Relaxed structures: Fe2Ge

The outermost plane of Fe on both faces of a (110) film of Fe2Ge was replaced by Mn, Co or Ru. The film has 15 atoms in its cell. They relaxed, at the in-plane lattice that an earlier step gave it.

A (110) film of Fe2Ge, about 11 Å thick, spin-polarized, relaxed in PBEsol:
15
Lattice="4.3074 0 0 -2.1537 3.8717 0 0 0 21.6196" pbc="T T F"
Ge 2.154 0 6.248
Fe 0 1.297 6.6
Fe 2.154 2.575 6.6
Fe 2.154 1.305 8.63
Fe 0 2.567 8.63
Ge 0 0 8.691
Ge 2.154 0 10.81
Fe 0 1.338 10.81
Fe 2.154 2.534 10.81
Ge 0 0 12.928
Fe 2.154 1.305 12.99
Fe 0 2.567 12.99
Fe 0 1.297 15.02
Fe 2.154 2.575 15.02
Ge 2.154 0 15.372

A (110) film of Fe2Ge, about 11 Å thick, spin-polarized, relaxed in r2SCAN:
15
Lattice="4.3074 0 0 -2.1537 3.8717 0 0 0 21.6196" pbc="T T F"
Ge 2.154 0 6.086
Fe 0 1.299 6.477
Fe 2.154 2.573 6.477
Ge 0 0 8.612
Fe 2.154 1.298 8.577
Fe 0 2.573 8.577
Ge 2.154 0 10.81
Fe 0 1.32 10.81
Fe 2.154 2.552 10.81
Ge 0 0 13.007
Fe 2.154 1.298 13.043
Fe 0 2.573 13.043
Fe 0 1.299 15.143
Fe 2.154 2.573 15.143
Ge 2.154 0 15.533

A (110) film of Fe2Ge, about 11 Å thick, with Mn for the outermost Fe, spin-polarized, relaxed in PBEsol:
15
Lattice="4.3074 0 0 -2.1537 3.8717 0 0 0 22.1249" pbc="T T F"
Ge 2.154 0 6.499
Mn 0 1.295 6.899
Mn 2.154 2.577 6.899
Ge 0 0 8.949
Fe 2.154 1.297 8.922
Fe 0 2.575 8.922
Ge 2.154 0 11.062
Fe 0 1.321 11.062
Fe 2.154 2.551 11.062
Ge 0 0 13.176
Fe 2.154 1.297 13.202
Fe 0 2.575 13.202
Mn 0 1.295 15.226
Mn 2.154 2.577 15.226
Ge 2.154 0 15.626

A (110) film of Fe2Ge, about 11 Å thick, with Mn for the outermost Fe, spin-polarized, relaxed in r2SCAN (doubtful):
15
Lattice="4.3074 0 0 -2.1537 3.8717 0 0 0 22.1249" pbc="T T F"
Ge 2.154 0 6.3
Mn 0 1.279 6.607
Mn 2.154 2.592 6.607
Ge 0 0 8.848
Fe 2.154 1.285 8.841
Fe 0 2.587 8.841
Ge 2.154 0 11.062
Fe 0 1.311 11.062
Fe 2.154 2.56 11.062
Ge 0 0 13.277
Fe 2.154 1.285 13.284
Fe 0 2.587 13.284
Mn 0 1.279 15.518
Mn 2.154 2.592 15.518
Ge 2.154 0 15.825

A (110) film of Fe2Ge, about 11 Å thick, with Co for the outermost Fe, spin-polarized, relaxed in PBEsol:
15
Lattice="4.3074 0 0 -2.1537 3.8717 0 0 0 22.1249" pbc="T T F"
Ge 2.154 0 6.581
Co 0 1.272 6.916
Co 2.154 2.599 6.916
Fe 2.154 1.288 8.879
Fe 0 2.583 8.879
Ge 0 0 8.962
Ge 2.154 0 11.062
Fe 0 1.351 11.062
Fe 2.154 2.52 11.062
Ge 0 0 13.163
Fe 2.154 1.288 13.246
Fe 0 2.583 13.246
Co 0 1.272 15.209
Co 2.154 2.599 15.209
Ge 2.154 0 15.544

A (110) film of Fe2Ge, about 11 Å thick, with Co for the outermost Fe, spin-polarized, relaxed in r2SCAN:
15
Lattice="4.3074 0 0 -2.1537 3.8717 0 0 0 22.1249" pbc="T T F"
Ge 2.154 0 6.465
Co 0 1.312 6.789
Co 2.154 2.56 6.789
Fe 2.154 1.287 8.841
Fe 0 2.585 8.841
Ge 0 0 8.858
Ge 2.154 0 11.062
Fe 0 1.338 11.062
Fe 2.154 2.534 11.062
Ge 0 0 13.267
Fe 2.154 1.287 13.284
Fe 0 2.585 13.284
Co 0 1.312 15.336
Co 2.154 2.56 15.336
Ge 2.154 0 15.66

A (110) film of Fe2Ge, about 11 Å thick, with Ru for the outermost Fe, spin-polarized, relaxed in PBEsol:
15
Lattice="4.3074 0 0 -2.1537 3.8717 0 0 0 22.1249" pbc="T T F"
Ge 2.154 0 6.321
Ru 0 1.25 6.848
Ru 2.154 2.622 6.848
Fe 2.154 1.252 8.895
Fe 0 2.62 8.895
Ge 0 0 9.01
Ge 2.154 0 11.062
Fe 0 1.351 11.062
Fe 2.154 2.521 11.062
Ge 0 0 13.115
Fe 2.154 1.252 13.23
Fe 0 2.62 13.23
Ru 0 1.25 15.277
Ru 2.154 2.622 15.277
Ge 2.154 0 15.804
